Relaxed structures: InAlAsSb

In InAlAsSb, one Al atom in 9 (site 3 of 3) was replaced by Zn, Ga or Ge. All runs used one cell of 36 atoms, in which the atoms and the lattice relaxed.

Zn substituting for Al (site 3 of 3) in InAlAsSb (P3m1), 1 in 9, relaxed in r2SCAN (VASP):
{"group": "P31m", "cell": {"a": 7.45, "c": 21.477}, "sites": [["Al", "2b", "1/3", "2/3", 0.1664], ["Al", "3c", 0, 0.3303, 0.0188], ["Al", "3c", 0, 0.6658, 0.3317], ["As", "1a", 0, 0, 0.0494], ["As", "1a", 0, 0, 0.5307], ["As", "2b", "1/3", "2/3", 0.0504], ["As", "2b", "1/3", "2/3", 0.5308], ["As", "3c", 0, 0.3329, 0.3649], ["In", "1a", 0, 0, 0.6522], ["In", "2b", "1/3", "2/3", 0.6524], ["In", "3c", 0, 0.3333, 0.4879], ["In", "3c", 0, 0.6676, 0.8385], ["Sb", "3c", 0, 0.3345, 0.8934], ["Sb", "3c", 0, 0.6669, 0.708], ["Sb", "3c", 0, 0.6714, 0.208], ["Zn", "1a", 0, 0, 0.164]]}

Zn substituting for Al (site 3 of 3) in InAlAsSb (P3m1), 1 in 9, relaxed in PBEsol (VASP):
{"group": "P31m", "cell": {"a": 7.43, "c": 21.384}, "sites": [["Al", "2b", "1/3", "2/3", 0.1665], ["Al", "3c", 0, 0.3304, 0.0189], ["Al", "3c", 0, 0.6657, 0.332], ["As", "1a", 0, 0, 0.0496], ["As", "1a", 0, 0, 0.5306], ["As", "2b", "1/3", "2/3", 0.0501], ["As", "2b", "1/3", "2/3", 0.5307], ["As", "3c", 0, 0.3328, 0.3648], ["In", "1a", 0, 0, 0.6523], ["In", "2b", "1/3", "2/3", 0.6525], ["In", "3c", 0, 0.3333, 0.488], ["In", "3c", 0, 0.6677, 0.8384], ["Sb", "3c", 0, 0.3345, 0.8933], ["Sb", "3c", 0, 0.667, 0.708], ["Sb", "3c", 0, 0.6729, 0.2079], ["Zn", "1a", 0, 0, 0.164]]}

Ga substituting for Al (site 3 of 3) in InAlAsSb (P3m1), 1 in 9, relaxed in r2SCAN (VASP):
{"group": "P31m", "cell": {"a": 7.492, "c": 21.379}, "sites": [["Al", "2b", "1/3", "2/3", 0.1644], ["Al", "3c", 0, 0.3328, 0.0176], ["Al", "3c", 0, 0.6669, 0.3327], ["As", "1a", 0, 0, 0.0498], ["As", "1a", 0, 0, 0.531], ["As", "2b", "1/3", "2/3", 0.049], ["As", "2b", "1/3", "2/3", 0.5309], ["As", "3c", 0, 0.3334, 0.3649], ["Ga", "1a", 0, 0, 0.1656], ["In", "1a", 0, 0, 0.6537], ["In", "2b", "1/3", "2/3", 0.6537], ["In", "3c", 0, 0.3333, 0.4893], ["In", "3c", 0, 0.6665, 0.8388], ["Sb", "3c", 0, 0.3331, 0.8926], ["Sb", "3c", 0, 0.6666, 0.7077], ["Sb", "3c", 0, 0.6673, 0.2076]]}

Ga substituting for Al (site 3 of 3) in InAlAsSb (P3m1), 1 in 9, relaxed in PBEsol (VASP):
{"group": "P31m", "cell": {"a": 7.472, "c": 21.296}, "sites": [["Al", "2b", "1/3", "2/3", 0.1645], ["Al", "3c", 0, 0.3328, 0.0177], ["Al", "3c", 0, 0.6669, 0.3332], ["As", "1a", 0, 0, 0.0497], ["As", "1a", 0, 0, 0.5309], ["As", "2b", "1/3", "2/3", 0.0486], ["As", "2b", "1/3", "2/3", 0.5309], ["As", "3c", 0, 0.3334, 0.3649], ["Ga", "1a", 0, 0, 0.1657], ["In", "1a", 0, 0, 0.6537], ["In", "2b", "1/3", "2/3", 0.6536], ["In", "3c", 0, 0.3333, 0.4894], ["In", "3c", 0, 0.6664, 0.8386], ["Sb", "3c", 0, 0.333, 0.8923], ["Sb", "3c", 0, 0.6666, 0.7077], ["Sb", "3c", 0, 0.6678, 0.2077]]}

Ge substituting for Al (site 3 of 3) in InAlAsSb (P3m1), 1 in 9, relaxed in r2SCAN (VASP):
{"group": "P31m", "cell": {"a": 7.527, "c": 21.295}, "sites": [["Al", "2b", "1/3", "2/3", 0.1624], ["Al", "3c", 0, 0.3348, 0.0168], ["Al", "3c", 0, 0.6677, 0.3345], ["As", "1a", 0, 0, 0.0483], ["As", "1a", 0, 0, 0.5313], ["As", "2b", "1/3", "2/3", 0.0475], ["As", "2b", "1/3", "2/3", 0.5309], ["As", "3c", 0, 0.3334, 0.3649], ["Ge", "1a", 0, 0, 0.166], ["In", "1a", 0, 0, 0.655], ["In", "2b", "1/3", "2/3", 0.6545], ["In", "3c", 0, 0.333, 0.4905], ["In", "3c", 0, 0.6654, 0.8389], ["Sb", "3c", 0, 0.3317, 0.892], ["Sb", "3c", 0, 0.6614, 0.208], ["Sb", "3c", 0, 0.6662, 0.7074]]}

Ge substituting for Al (site 3 of 3) in InAlAsSb (P3m1), 1 in 9, relaxed in PBEsol (VASP):
{"group": "P31m", "cell": {"a": 7.508, "c": 21.201}, "sites": [["Al", "2b", "1/3", "2/3", 0.1625], ["Al", "3c", 0, 0.3345, 0.0173], ["Al", "3c", 0, 0.6678, 0.3354], ["As", "1a", 0, 0, 0.0482], ["As", "1a", 0, 0, 0.531], ["As", "2b", "1/3", "2/3", 0.0469], ["As", "2b", "1/3", "2/3", 0.5305], ["As", "3c", 0, 0.3336, 0.3646], ["Ge", "1a", 0, 0, 0.1664], ["In", "1a", 0, 0, 0.6546], ["In", "2b", "1/3", "2/3", 0.654], ["In", "3c", 0, 0.333, 0.4904], ["In", "3c", 0, 0.6648, 0.8388], ["Sb", "3c", 0, 0.3312, 0.8919], ["Sb", "3c", 0, 0.6619, 0.2083], ["Sb", "3c", 0, 0.666, 0.7074]]}
